Crystal record: Zr3MoSi2 (Fmm2)

Zr3MoSi2 was modelled from Ta3MoSi2 (Fmm2; itself made from Ta2Si by substitution) by replacing Ta by Zr.

How was it computed?
Structure relaxed by r2SCAN in a DFT program. Relaxed separately: the hybrid HSE06.

Computing times, on virtual CPUs of a shared AMD EPYC server
Method | k-points | One run
r2SCAN | 10×10×10 | 1.7 min on 1 CPU
r2SCAN+SOC | 10×10×10 | 2.1 min on 2 CPUs
HSE06 | 8×8×8 | 66 s on 6 CPUs
PBEsol+DMFT (w2dynamics) | 8×8×8 | not given
One run is the wall time to compute the 6-atom cell from scratch, at fixed geometry with those k-points, plus any analysis of its bands, orbitals and charges, which differs between methods. DMFT's k-points and times are for primitive cells, which can have fewer atoms, and one run covers its bands and all the iterations of its loop.

The plasma energy is the unscreened one, from the bands' slopes on the Fermi surface, which was sampled on a fine grid of its own, and not on the k-mesh. It is not the plasmon's energy, which is shifted by transitions between bands. Among metals that have been measured, Drude fits to optical data mostly come within 10% of such values for simple and noble metals. They are up to about 40% lower for transition metals and their compounds, and lower still for strongly correlated ones. The mean over directions is a root mean square. The resistivity is only the part that phonons cause in a perfect, ordered crystal, by the Boltzmann equation with harmonic phonons and no thermal expansion. In tests, half of 74 compounds measured 1.1 to 2 times r2SCAN's value, or 1.2 to 2.1 times PBEsol's, in part from their defects. A quarter measured more, carbides often several times as much, and a few about a third less than was computed. The mean over directions is the inverse of the mean conductivity, and is near a polycrystal's value. HSE06 tends to make a metal's bands too wide and its moments too large, so a GGA is often nearer to measurement.

Where are the atoms?
The crystal is orthorhombic (Fmm2). Its primitive cell in POSCAR format:
Zr3MoSi2
1.0
0 4.4338 4.61
2.6178 0 4.61
2.6178 4.4338 0
Si Mo Zr
2 1 3
Direct
0.2533 0.2533 0.2467
0.7533 0.7533 0.7467
0.8374 0.8374 0.1626
0.1546 0.1546 0.8454
0.3405 0.6609 0.3391
0.6609 0.3405 0.6595

What does the calculation predict?
Formation energy (eV/atom): r2SCAN gives −0.674, HSE06 gives −0.696
Volume per atom (Å³): r2SCAN gives 17.84, HSE06 gives 17.68
Resistivity from phonons at 300 K (mean over directions), in μΩ cm: r2SCAN gives 40.9
Drude plasma energy (mean over directions), in eV: r2SCAN gives 3.52

It has no band gap in r2SCAN, and the states at the Fermi level are mainly Zr d and Mo d. It has none in HSE06 either. Dynamical mean-field theory (PBEsol+DMFT in w2dynamics; U = 3.2 eV and J = 0.53 eV on Mo d) describes the paramagnet at 600 K. Such results depend on U and J. The paramagnet is a Fermi liquid. It has a mass enhancement of 1.0 and no large unscreened d moment.

What is known of its stability?
At 0 K, r2SCAN finds no imaginary vibration in a supercell of 48 atoms.